Relaxed structures from a DFT study of 3C-SiC (F-43m) with As on 3.7% of the C sites (1.8×10²¹ cm⁻³); periodic array of neutral dopants, at the undoped r2SCAN lattice

They can include metastable forms, forms that only their symmetry keeps from distorting, and reference structures, such as a clean host or a free molecule. Many lattices were held, and may come from another functional.

A doped cell (Si27C26As), relaxed in r2SCAN on the undoped crystal's lattice:
{"group": "F-43m", "cell": {"a": 13.07}, "sites": [["As", "4d", 0.25, 0.25, 0.75], ["C", "16e", 0.0834, 0.0834, 0.4166], ["C", "16e", 0.0834, 0.0834, 0.0834], ["C", "24g", 0.0834, 0.25, 0.25], ["C", "48h", 0.0811, 0.0811, 0.7495], ["Si", "4b", 0, 0, 0.5], ["Si", "16e", 0.1539, 0.1539, 0.8461], ["Si", "16e", 0.1667, 0.1667, 0.1667], ["Si", "24f", 0, 0, 0.1667], ["Si", "48h", 0.0008, 0.1667, 0.3333]]}
